Relaxed structures: Cs3Bi2

A uniaxial stress strained Cs3Bi2 along [100]. Positive strain is tensile. The atoms and the rest of the lattice relaxed, so that the only stress is the imposed one.

Cs3Bi2 (C2/c), -1% uniaxial strain along [100], relaxed in PBEsol (GPAW):
{"group": "C2/c", "cell": {"a": 9.812, "b": 10.403, "c": 10.009, "beta": 104.68}, "sites": [["Bi", "8f", 0.0976, 0.213, 0.1603], ["Cs", "4e", 0, 0.153, 0.75], ["Cs", "8f", 0.2072, 0.4513, 0.4816]]}

Cs3Bi2 (C2/c), -0.5% uniaxial strain along [100], relaxed in PBEsol (GPAW):
{"group": "C2/c", "cell": {"a": 9.862, "b": 10.374, "c": 10.007, "beta": 104.69}, "sites": [["Bi", "8f", 0.0969, 0.2131, 0.1601], ["Cs", "4e", 0, 0.1536, 0.75], ["Cs", "8f", 0.2075, 0.4515, 0.4818]]}

Cs3Bi2 (C2/c), +0.5% uniaxial strain along [100], relaxed in PBEsol (GPAW):
{"group": "C2/c", "cell": {"a": 9.962, "b": 10.318, "c": 10.005, "beta": 104.83}, "sites": [["Bi", "8f", 0.0956, 0.213, 0.1598], ["Cs", "4e", 0, 0.155, 0.75], ["Cs", "8f", 0.2078, 0.4522, 0.4819]]}

Cs3Bi2 (C2/c), +1% uniaxial strain along [100], relaxed in PBEsol (GPAW):
{"group": "C2/c", "cell": {"a": 10.011, "b": 10.29, "c": 10.003, "beta": 104.88}, "sites": [["Bi", "8f", 0.0949, 0.213, 0.1596], ["Cs", "4e", 0, 0.1558, 0.75], ["Cs", "8f", 0.208, 0.4525, 0.482]]}

Cs3Bi2 (C2/c), +1% uniaxial strain along [100], other dimensions held, relaxed in PBEsol (GPAW):
{"group": "C2/c", "cell": {"a": 10.011, "b": 10.345, "c": 10.013, "beta": 104.91}, "sites": [["Bi", "8f", 0.095, 0.2129, 0.1597], ["Cs", "4e", 0, 0.1548, 0.75], ["Cs", "8f", 0.2079, 0.4522, 0.4815]]}
